Relaxed structures: ZrPtSi2

Films of ZrPtSi2 with (001) faces were cut to different thicknesses. Each has the bulk's composition, and bare surfaces. Indices refer to the conventional cell of the ordered crystal (Cmcm). The in-plane lattice was held at the bulk's, and all atoms relaxed.

The (001) surface of ZrPtSi2 (Cmcm), 3.9 Å film, relaxed in r2SCAN:
8
Lattice="9.1194 -0.0169 0 -0.7683 3.6807 0 0 0 14.9559" pbc="T T F"
Si 0.062 1.933 6.304
Si 4.217 0.88 6.556
Pt 2.419 2.426 6.734
Zr 6.948 3.371 6.838
Zr 1.403 0.293 8.118
Pt 5.932 1.238 8.222
Si 4.134 2.784 8.4
Si 8.289 1.73 8.652

The (001) surface of ZrPtSi2 (Cmcm), 3.9 Å film, relaxed in PBEsol:
8
Lattice="9.0975 0.0015 0 -0.7592 3.6368 0 0 0 14.9559" pbc="T T F"
Si 0.032 1.904 6.337
Si 4.448 0.929 6.442
Pt 2.526 2.425 6.515
Zr 6.785 3.314 6.876
Zr 1.553 0.324 8.08
Pt 5.812 1.213 8.441
Si 3.89 2.71 8.514
Si 8.307 1.734 8.619

The (001) surface of ZrPtSi2 (Cmcm), 5.9 Å film, relaxed in r2SCAN:
12
Lattice="9.1194 -0.0169 0 -0.7683 3.6807 0 0 0 16.9119" pbc="T T F"
Si 4.417 0.922 6.45
Si 0.166 1.955 6.406
Pt 2.567 2.456 6.603
Zr 6.885 3.358 6.727
Zr 1.43 0.299 8.456
Pt 5.836 1.218 8.456
Si 8.186 1.709 8.456
Si 4.006 2.757 8.456
Zr 6.885 3.358 10.185
Pt 2.567 2.456 10.309
Si 4.417 0.922 10.462
Si 0.166 1.955 10.506

The (001) surface of ZrPtSi2 (Cmcm), 5.9 Å film, relaxed in PBEsol:
12
Lattice="9.0975 0.0015 0 -0.7592 3.6368 0 0 0 16.9119" pbc="T T F"
Si 4.435 0.926 6.439
Si 0.165 1.932 6.396
Pt 2.551 2.43 6.599
Zr 6.86 3.33 6.727
Zr 1.443 0.301 8.456
Pt 5.831 1.217 8.456
Si 8.18 1.708 8.456
Si 3.985 2.729 8.456
Zr 6.86 3.33 10.185
Pt 2.551 2.43 10.312
Si 4.435 0.926 10.473
Si 0.165 1.932 10.516

The (001) surface of ZrPtSi2 (Cmcm), 7.8 Å film, relaxed in r2SCAN:
16
Lattice="9.1194 -0.0169 0 -0.7683 3.6807 0 0 0 18.8678" pbc="T T F"
Si 4.466 0.932 6.408
Si 0.095 1.94 6.394
Pt 2.536 2.45 6.568
Zr 6.733 3.326 6.724
Zr 1.394 0.291 8.391
Si 3.951 2.745 8.417
Pt 5.8 1.211 8.534
Si 8.106 1.692 8.464
Pt 2.551 2.453 10.334
Si 0.246 1.972 10.404
Si 4.4 0.918 10.451
Zr 6.957 3.373 10.477
Zr 1.618 0.338 12.144
Pt 5.815 1.214 12.3
Si 8.256 1.724 12.474
Si 3.885 2.732 12.46

The (001) surface of ZrPtSi2 (Cmcm), 7.8 Å film, relaxed in PBEsol:
16
Lattice="9.0975 0.0015 0 -0.7592 3.6368 0 0 0 18.8678" pbc="T T F"
Si 4.489 0.937 6.411
Si 0.097 1.918 6.373
Pt 2.526 2.425 6.562
Zr 6.707 3.298 6.729
Zr 1.412 0.295 8.399
Si 3.941 2.72 8.413
Pt 5.804 1.212 8.549
Si 8.107 1.692 8.455
Pt 2.534 2.427 10.319
Si 0.231 1.946 10.413
Si 4.398 0.918 10.455
Zr 6.926 3.344 10.469
Zr 1.631 0.34 12.139
Pt 5.812 1.213 12.306
Si 8.241 1.72 12.494
Si 3.849 2.701 12.457

The (001) surface of ZrPtSi2 (Cmcm), 9.8 Å film, relaxed in r2SCAN:
20
Lattice="9.1194 -0.0169 0 -0.7683 3.6807 0 0 0 20.8238" pbc="T T F"
Si 4.489 0.937 6.397
Si 0.137 1.949 6.393
Pt 2.569 2.457 6.576
Zr 6.785 3.337 6.718
Zr 1.429 0.298 8.413
Si 3.964 2.748 8.438
Pt 5.823 1.215 8.495
Si 8.138 1.699 8.458
Si 4.433 0.925 10.412
Si 0.294 1.982 10.412
Pt 2.581 2.459 10.412
Zr 6.958 3.373 10.412
Pt 5.823 1.215 12.328
Zr 1.429 0.298 12.411
Si 8.138 1.699 12.366
Si 3.964 2.748 12.386
Zr 6.785 3.337 14.106
Pt 2.569 2.457 14.248
Si 4.489 0.937 14.427
Si 0.137 1.949 14.431

The (001) surface of ZrPtSi2 (Cmcm), 9.8 Å film, relaxed in PBEsol:
20
Lattice="9.0975 0.0015 0 -0.7592 3.6368 0 0 0 20.8238" pbc="T T F"
Si 4.503 0.94 6.395
Si 0.138 1.926 6.384
Pt 2.554 2.431 6.574
Zr 6.761 3.309 6.722
Zr 1.443 0.301 8.418
Si 3.944 2.721 8.44
Pt 5.82 1.215 8.501
Si 8.133 1.698 8.453
Si 4.436 0.926 10.412
Si 0.285 1.957 10.412
Pt 2.564 2.433 10.412
Zr 6.936 3.345 10.412
Pt 5.82 1.215 12.323
Zr 1.443 0.301 12.406
Si 8.133 1.698 12.371
Si 3.944 2.721 12.384
Zr 6.761 3.309 14.102
Pt 2.554 2.431 14.25
Si 4.503 0.94 14.429
Si 0.138 1.926 14.44
